Monoclinic In3BP4 from first principles

This crystal was derived from Al3BN4 (Pm; itself made from AlN by substitution) by replacing Al by In, then replacing N by P.

Method
We optimised the atoms and lattice with plane-wave PBE in VASP, keeping the symmetry. We then ran the hybrid HSE06@PBE (GPAW) on the result. For comparison we relaxed it with the machine-learned potential PET-OMat-S.

Computing times, on virtual CPUs of a shared server
Method | k-points | One run
PBE (VASP) | 4×6×4 | not given
HSE06@PBE (GPAW) | 2×3×2 | 1.8 min on 2 CPUs
PET-OMat-S | n/a | under 1 s on 1 CPU
One run is the wall time to compute the 8-atom cell from scratch, at fixed geometry with those k-points, plus any analysis of its bands, orbitals and charges, which differs between methods.

A machine-learned potential finds that this structure, once disturbed, distorts and gains at least 19 meV per atom. The formation energy's elemental references include orthorhombic P.

Structure
data_In3BP4
_symmetry_space_group_name_H-M 'Pm'
_symmetry_Int_Tables_number 6
_cell_length_a 6.519
_cell_length_b 3.926
_cell_length_c 6.926
_cell_angle_alpha 90
_cell_angle_beta 90.14
_cell_angle_gamma 90
loop_
_atom_site_label
_atom_site_fract_x
_atom_site_fract_y
_atom_site_fract_z
B1 0.5055 0 0.6579
P1 0.8113 0 0.6682
P2 0.4021 0.5 0.7914
P3 0.8939 0.5 0.1585
P4 0.3939 0 0.3899
In1 0.0044 0.5 0.8126
In2 0.5044 0.5 0.1686
In3 0.0045 0 0.3529

Stability
At 0 K, PET-OMat-S finds it unstable, with imaginary vibration in a supercell of 64 atoms (down to 38i cm⁻¹).

Properties
Property | Method and value
Band gap (eV) | PBE gives 0.18, HSE06@PBE gives 0.79
Formation energy (eV/atom) | PBE gives −0.032, PET-OMat-S gives −0.042
Volume per atom (Å³) | PBE gives 22.16, PET-OMat-S gives 22.14
Bulk modulus (GPa) | PET-OMat-S gives 67

The PBE gap is so narrow that the bands may be crossed or inverted.